Relaxed structures: Mo3ReS6Te2

The amount of Cl in Mo3ReS6Te2 was varied, by putting it in place of one S atom (site 2 of 3) in cells of 24 and 12 atoms. In each cell the atoms and the lattice relaxed.

Mo3ReS6Te2 (Pmm2), relaxed in HSE06+D3(BJ):
{"group": "Pmm2", "cell": {"a": 3.151, "b": 12.465, "c": 5.527}, "sites": [["Mo", "1a", 0, 0, 0.1656], ["Mo", "1b", 0, 0.5, 0.8021], ["Mo", "1c", 0.5, 0, 0.6662], ["Re", "1d", 0.5, 0.5, 0.3686], ["S", "2g", 0, 0.1233, 0.8324], ["S", "2h", 0.5, 0.1228, 0.3341], ["S", "2h", 0.5, 0.3686, 0.6692], ["Te", "2g", 0, 0.3543, 0.163]]}

Cl substituting for S (site 2 of 3) in Mo3ReS6Te2 (Pmm2), 8.33% Cl, relaxed in r2SCAN+D3(BJ):
24
Lattice="6.4333 0 0 -3.2167 0.0039 -5.7029 0 12.9378 -0.0087" pbc="T T T"
S 0.001 1.53 -4.76
S 3.216 1.53 -4.76
S -0.001 11.412 -4.769
S 3.217 11.412 -4.769
Mo 0.062 6.503 -4.476
Mo 3.154 6.503 -4.476
S -1.608 8.146 -3.86
Mo -1.608 0.002 -3.807
Mo 1.608 0.002 -3.806
Cl -1.608 4.655 -3.829
S 1.608 4.764 -3.788
S 1.608 8.184 -3.833
Re 1.608 6.496 -2.183
Re 4.825 6.491 -2.201
S 1.608 1.527 -1.91
S 4.825 1.525 -1.911
S 1.608 11.412 -1.922
S 4.825 11.411 -1.924
Mo 0 12.936 -0.962
Mo 3.217 12.936 -0.962
Te -0.01 4.745 -0.908
Te 3.226 4.745 -0.908
Te -0.016 8.218 -0.908
Te 3.233 8.218 -0.908

Cl substituting for S (site 2 of 3) in Mo3ReS6Te2 (Pmm2), 8.33% Cl, relaxed in rVV10:
24
Lattice="6.5326 0 0 -3.2663 0.0026 -5.7864 0 13.0302 -0.0058" pbc="T T T"
S 0.002 1.55 -4.832
S 3.265 1.55 -4.832
S -0.001 11.481 -4.837
S 3.267 11.481 -4.837
Mo 0.05 6.552 -4.537
Mo 3.216 6.552 -4.537
Mo -1.633 0.002 -3.864
Cl -1.633 4.634 -3.881
S -1.633 8.226 -3.905
S 1.633 8.251 -3.891
Mo 1.633 13.031 -3.869
S 1.633 4.793 -3.845
Re 1.633 6.545 -2.212
Re 4.899 6.541 -2.228
S 4.899 11.481 -1.951
S 1.633 1.549 -1.94
S 4.899 1.546 -1.94
S 1.633 11.481 -1.949
Mo 0 13.028 -0.974
Mo 3.266 13.028 -0.974
Te -0.009 4.756 -0.918
Te 3.275 4.756 -0.918
Te -0.013 8.306 -0.919
Te 3.28 8.306 -0.919

Cl substituting for S (site 2 of 3) in Mo3ReS6Te2 (Pmm2), 8.33% Cl, relaxed in HSE06+D3(BJ):
24
Lattice="6.2991 0 0 -3.1496 0.0035 -5.5784 0 12.4668 -0.008" pbc="T T T"
S 0.002 1.526 -4.654
S 3.148 1.526 -4.654
S -0.001 10.936 -4.66
S 3.15 10.936 -4.66
Mo 0.032 6.269 -4.395
Mo 3.118 6.269 -4.395
S -1.575 7.932 -3.767
S 1.575 7.931 -3.762
Cl -1.575 4.425 -3.742
S 1.575 4.549 -3.715
Mo -1.575 12.465 -3.728
Mo 1.575 12.464 -3.728
Re 1.575 6.263 -2.12
Re 4.724 6.259 -2.148
S 1.575 1.524 -1.867
S 4.724 1.521 -1.866
S 1.575 10.935 -1.879
S 4.724 10.935 -1.88
Te -0.008 4.499 -0.891
Te 3.158 4.499 -0.891
Te -0.014 7.996 -0.887
Te 3.164 7.996 -0.887
Mo 0 12.461 -0.938
Mo 3.149 12.461 -0.938

Cl substituting for S (site 2 of 3) in Mo3ReS6Te2 (Pmm2), 16.7% Cl, relaxed in r2SCAN+D3(BJ):
12
Lattice="3.2166 0 0 0 -0.0062 5.7352 0 -12.9257 0.014" pbc="T T T"
S 0 -1.529 0.944
S 0 -11.411 0.957
Mo 0 -6.397 1.27
Cl 1.608 -8.311 1.932
S 1.608 -4.759 1.858
Mo 1.608 -0.007 1.906
Re 1.608 -6.414 3.523
S 1.608 -11.415 3.827
S 1.608 -1.532 3.806
Te 0 -8.146 4.843
Te 0 -4.732 4.841
Mo 0 -0.012 4.775

Cl substituting for S (site 2 of 3) in Mo3ReS6Te2 (Pmm2), 16.7% Cl, relaxed in rVV10:
12
Lattice="3.2708 0 0 0 -0.0042 5.8115 0 -13.0162 0.0097" pbc="T T T"
S 0 -11.479 0.963
S 0 -1.551 0.957
Mo 0 -6.436 1.286
S 1.635 -4.777 1.883
Mo 1.635 -0.006 1.929
Cl 1.635 -8.403 1.95
Re 1.635 -6.453 3.577
S 1.635 -11.482 3.872
S 1.635 -1.553 3.855
Mo 0 -0.011 4.837
Te 0 -8.226 4.905
Te 0 -4.731 4.903

Cl substituting for S (site 2 of 3) in Mo3ReS6Te2 (Pmm2), 16.7% Cl, relaxed in HSE06+D3(BJ):
12
Lattice="3.1529 0 0 0 -0.0046 5.6301 0 -12.4579 0.0106" pbc="T T T"
S 0 -10.952 0.937
S 0 -1.534 0.93
Mo 0 -6.159 1.233
S 1.576 -4.519 1.818
Cl 1.576 -8.049 1.893
Mo 1.576 -0.013 1.874
Re 1.576 -6.176 3.459
S 1.576 -1.537 3.736
S 1.576 -10.955 3.755
Mo 0 -0.019 4.69
Te 0 -7.913 4.751
Te 0 -4.492 4.755
